Relaxed structures: KLiH2Te2

A uniaxial stress strained KLiH2Te2 along [001]. Positive strain is tensile. Indices refer to the conventional cell of the ordered crystal (Pm). The atoms and the rest of the lattice relaxed, so that the only stress is the imposed one.

KLiH2Te2 (Pm), -1.6% uniaxial strain along [001], relaxed in PBE (VASP):
{"group": "Pm", "cell": {"a": 4.811, "b": 5.243, "c": 7.057, "beta": 105.04}, "sites": [["H", "1a", 0.6409, 0, 0.5347], ["H", "1b", 0.5377, 0.5, 0.7697], ["K", "1b", 0.9859, 0.5, 0.165], ["Li", "1a", 0.1287, 0, 0.5382], ["Te", "1a", 0.5318, 0, 0.2868], ["Te", "1b", 0.1751, 0.5, 0.7055]]}

KLiH2Te2 (Pm), -0.8% uniaxial strain along [001], relaxed in PBE (VASP):
{"group": "Pm", "cell": {"a": 4.808, "b": 5.232, "c": 7.114, "beta": 105.14}, "sites": [["H", "1a", 0.6401, 0, 0.5332], ["H", "1b", 0.5382, 0.5, 0.7699], ["K", "1b", 0.9861, 0.5, 0.1651], ["Li", "1a", 0.1289, 0, 0.5384], ["Te", "1a", 0.5316, 0, 0.2871], ["Te", "1b", 0.1751, 0.5, 0.7063]]}

KLiH2Te2 (Pm), +0.8% uniaxial strain along [001], relaxed in PBE (VASP):
{"group": "Pm", "cell": {"a": 4.8, "b": 5.208, "c": 7.229, "beta": 105.28}, "sites": [["H", "1a", 0.6386, 0, 0.5309], ["H", "1b", 0.5388, 0.5, 0.771], ["K", "1b", 0.9863, 0.5, 0.1645], ["Li", "1a", 0.1297, 0, 0.5385], ["Te", "1a", 0.5317, 0, 0.2885], ["Te", "1b", 0.1748, 0.5, 0.7066]]}

KLiH2Te2 (Pm), +1.6% uniaxial strain along [001], relaxed in PBE (VASP):
{"group": "Pm", "cell": {"a": 4.797, "b": 5.197, "c": 7.286, "beta": 105.36}, "sites": [["H", "1a", 0.6377, 0, 0.5296], ["H", "1b", 0.5393, 0.5, 0.7713], ["K", "1b", 0.9866, 0.5, 0.1645], ["Li", "1a", 0.1299, 0, 0.5387], ["Te", "1a", 0.5317, 0, 0.289], ["Te", "1b", 0.1748, 0.5, 0.7068]]}

KLiH2Te2 (Pm), +1.6% uniaxial strain along [001], other dimensions held, relaxed in PBE (VASP):
{"group": "Pm", "cell": {"a": 4.811, "b": 5.22, "c": 7.286, "beta": 105.49}, "sites": [["H", "1a", 0.6377, 0, 0.5299], ["H", "1b", 0.5382, 0.5, 0.7712], ["K", "1b", 0.9874, 0.5, 0.1648], ["Li", "1a", 0.1302, 0, 0.5388], ["Te", "1a", 0.5319, 0, 0.2892], ["Te", "1b", 0.1746, 0.5, 0.7061]]}
